Relaxed structures: YPt2Ge2

In YPt2Ge2, every Pt atom was replaced by Fe, Co or Ni. Each began in the structure of YPt2Ge2, and the atoms and the lattice relaxed within its symmetry.

YPt2Ge2 (I4/mmm), unstable to distortion according to a learned potential, relaxed in r2SCAN (our DFT code):
{"group": "I4/mmm", "cell": {"a": 4.332, "c": 9.857}, "sites": [["Ge", "4e", 0, 0, 0.3765], ["Pt", "4d", 0, 0.5, 0.25], ["Y", "2a", 0, 0, 0]]}

YPt2Ge2 (I4/mmm), unstable to distortion according to a learned potential, relaxed in vdW-DF-cx (VASP):
{"group": "I4/mmm", "cell": {"a": 4.325, "c": 9.885}, "sites": [["Ge", "4e", 0, 0, 0.377], ["Pt", "4d", 0, 0.5, 0.25], ["Y", "2a", 0, 0, 0]]}

YPt2Ge2 (I4/mmm), unstable to distortion according to a learned potential, relaxed in r2SCAN+rVV10 (our DFT code):
{"group": "I4/mmm", "cell": {"a": 4.307, "c": 9.858}, "sites": [["Ge", "4e", 0, 0, 0.3773], ["Pt", "4d", 0, 0.5, 0.25], ["Y", "2a", 0, 0, 0]]}

YPt2Ge2 (I4/mmm), unstable to distortion according to a learned potential, relaxed in HSE06 (our DFT code):
{"group": "I4/mmm", "cell": {"a": 4.318, "c": 9.884}, "sites": [["Ge", "4e", 0, 0, 0.3769], ["Pt", "4d", 0, 0.5, 0.25], ["Y", "2a", 0, 0, 0]]}

YFe2Ge2 (I4/mmm), spin-polarized, relaxed in r2SCAN (our DFT code):
{"group": "I4/mmm", "cell": {"a": 3.919, "c": 10.867}, "sites": [["Fe", "4d", 0, 0.5, 0.25], ["Ge", "4e", 0, 0, 0.3855], ["Y", "2a", 0, 0, 0]]}

YFe2Ge2 (I4/mmm), spin-polarized, relaxed in vdW-DF-cx (VASP) (doubtful: it relaxed to a cell whose proportions differ from the given one's by over 8%):
{"group": "I4/mmm", "cell": {"a": 3.978, "c": 9.943}, "sites": [["Fe", "4d", 0, 0.5, 0.25], ["Ge", "4e", 0, 0, 0.3696], ["Y", "2a", 0, 0, 0]]}

YFe2Ge2 (I4/mmm), spin-polarized, relaxed in r2SCAN+rVV10 (our DFT code):
{"group": "I4/mmm", "cell": {"a": 3.905, "c": 10.833}, "sites": [["Fe", "4d", 0, 0.5, 0.25], ["Ge", "4e", 0, 0, 0.3856], ["Y", "2a", 0, 0, 0]]}

YFe2Ge2 (I4/mmm), spin-polarized, relaxed in HSE06 (our DFT code):
{"group": "I4/mmm", "cell": {"a": 3.922, "c": 11.078}, "sites": [["Fe", "4d", 0, 0.5, 0.25], ["Ge", "4e", 0, 0, 0.3889], ["Y", "2a", 0, 0, 0]]}

YCo2Ge2 (I4/mmm), relaxed in r2SCAN (our DFT code):
{"group": "I4/mmm", "cell": {"a": 3.923, "c": 10.084}, "sites": [["Co", "4d", 0, 0.5, 0.25], ["Ge", "4e", 0, 0, 0.3715], ["Y", "2a", 0, 0, 0]]}

YCo2Ge2 (I4/mmm), relaxed in vdW-DF-cx (VASP):
{"group": "I4/mmm", "cell": {"a": 3.921, "c": 10.078}, "sites": [["Co", "4d", 0, 0.5, 0.25], ["Ge", "4e", 0, 0, 0.3721], ["Y", "2a", 0, 0, 0]]}

YCo2Ge2 (I4/mmm), relaxed in r2SCAN+rVV10 (our DFT code):
{"group": "I4/mmm", "cell": {"a": 3.91, "c": 10.052}, "sites": [["Co", "4d", 0, 0.5, 0.25], ["Ge", "4e", 0, 0, 0.3719], ["Y", "2a", 0, 0, 0]]}

YCo2Ge2 (I4/mmm), relaxed in HSE06 (our DFT code):
{"group": "I4/mmm", "cell": {"a": 3.93, "c": 9.967}, "sites": [["Co", "4d", 0, 0.5, 0.25], ["Ge", "4e", 0, 0, 0.3702], ["Y", "2a", 0, 0, 0]]}

YNi2Ge2 (I4/mmm), relaxed in r2SCAN (our DFT code):
{"group": "I4/mmm", "cell": {"a": 4.041, "c": 9.737}, "sites": [["Ge", "4e", 0, 0, 0.3706], ["Ni", "4d", 0, 0.5, 0.25], ["Y", "2a", 0, 0, 0]]}

YNi2Ge2 (I4/mmm), relaxed in vdW-DF-cx (VASP):
{"group": "I4/mmm", "cell": {"a": 4.039, "c": 9.739}, "sites": [["Ge", "4e", 0, 0, 0.3709], ["Ni", "4d", 0, 0.5, 0.25], ["Y", "2a", 0, 0, 0]]}

YNi2Ge2 (I4/mmm), relaxed in r2SCAN+rVV10 (our DFT code):
{"group": "I4/mmm", "cell": {"a": 4.026, "c": 9.709}, "sites": [["Ge", "4e", 0, 0, 0.3709], ["Ni", "4d", 0, 0.5, 0.25], ["Y", "2a", 0, 0, 0]]}

YNi2Ge2 (I4/mmm), relaxed in HSE06 (our DFT code):
{"group": "I4/mmm", "cell": {"a": 4.057, "c": 9.647}, "sites": [["Ge", "4e", 0, 0, 0.3695], ["Ni", "4d", 0, 0.5, 0.25], ["Y", "2a", 0, 0, 0]]}

YFe2Ge2 (I4/mmm), held on the lattice of YPt2Ge2, spin-polarized, relaxed in r2SCAN (our DFT code):
{"group": "I4/mmm", "cell": {"a": 4.332, "c": 9.858}, "sites": [["Fe", "4d", 0, 0.5, 0.25], ["Ge", "4e", 0, 0, 0.3726], ["Y", "2a", 0, 0, 0]]}

YFe2Ge2 (I4/mmm), held on the lattice of YPt2Ge2, spin-polarized, relaxed in PBEsol (Quantum ESPRESSO):
{"group": "I4/mmm", "cell": {"a": 4.283, "c": 9.876}, "sites": [["Fe", "4d", 0, 0.5, 0.25], ["Ge", "4e", 0, 0, 0.3652], ["Y", "2a", 0, 0, 0]]}

YFe2Ge2 (I4/mmm), held on the lattice of YPt2Ge2, spin-polarized, relaxed in vdW-DF-cx (VASP):
{"group": "I4/mmm", "cell": {"a": 4.325, "c": 9.885}, "sites": [["Fe", "4d", 0, 0.5, 0.25], ["Ge", "4e", 0, 0, 0.3617], ["Y", "2a", 0, 0, 0]]}

YFe2Ge2 (I4/mmm), held on the lattice of YPt2Ge2, spin-polarized, relaxed in r2SCAN+rVV10 (our DFT code):
{"group": "I4/mmm", "cell": {"a": 4.307, "c": 9.858}, "sites": [["Fe", "4d", 0, 0.5, 0.25], ["Ge", "4e", 0, 0, 0.3735], ["Y", "2a", 0, 0, 0]]}

YFe2Ge2 (I4/mmm), held on the lattice of YPt2Ge2, spin-polarized, relaxed in HSE06 (our DFT code):
{"group": "I4/mmm", "cell": {"a": 4.317, "c": 9.887}, "sites": [["Fe", "4d", 0, 0.5, 0.25], ["Ge", "4e", 0, 0, 0.3757], ["Y", "2a", 0, 0, 0]]}
